Relaxed structures: Ca2CuFeO4

Biaxial strain was applied to Ca2CuFeO4 in the (001) plane. Positive strain is tensile. The atoms and the rest of the lattice relaxed, so that the only stress is the imposed one.

Ca2CuFeO4 (P4/mmm), +1.2% biaxial strain in the (001) plane, spin-polarized, relaxed in PBEsol (GPAW):
{"group": "P4/mmm", "cell": {"a": 3.866, "c": 6.325}, "sites": [["Ca", "2h", 0.5, 0.5, 0.2395], ["Cu", "1a", 0, 0, 0], ["Fe", "1b", 0, 0, 0.5], ["O", "2e", 0, 0.5, 0.5], ["O", "2f", 0, 0.5, 0]]}

Ca2CuFeO4 (P4/mmm), +2.4% biaxial strain in the (001) plane, spin-polarized, relaxed in PBEsol (GPAW):
{"group": "P4/mmm", "cell": {"a": 3.912, "c": 6.295}, "sites": [["Ca", "2h", 0.5, 0.5, 0.2395], ["Cu", "1a", 0, 0, 0], ["Fe", "1b", 0, 0, 0.5], ["O", "2e", 0, 0.5, 0.5], ["O", "2f", 0, 0.5, 0]]}

Ca2CuFeO4 (P4/mmm), +3.6% biaxial strain in the (001) plane, spin-polarized, relaxed in PBEsol (GPAW):
{"group": "P4/mmm", "cell": {"a": 3.958, "c": 6.268}, "sites": [["Ca", "2h", 0.5, 0.5, 0.2394], ["Cu", "1a", 0, 0, 0], ["Fe", "1b", 0, 0, 0.5], ["O", "2e", 0, 0.5, 0.5], ["O", "2f", 0, 0.5, 0]]}

Ca2CuFeO4 (P4/mmm), +3.6% biaxial strain in the (001) plane, other dimensions held, spin-polarized, relaxed in PBEsol (GPAW):
{"group": "P4/mmm", "cell": {"a": 3.958, "c": 6.359}, "sites": [["Ca", "2h", 0.5, 0.5, 0.2386], ["Cu", "1a", 0, 0, 0], ["Fe", "1b", 0, 0, 0.5], ["O", "2e", 0, 0.5, 0.5], ["O", "2f", 0, 0.5, 0]]}
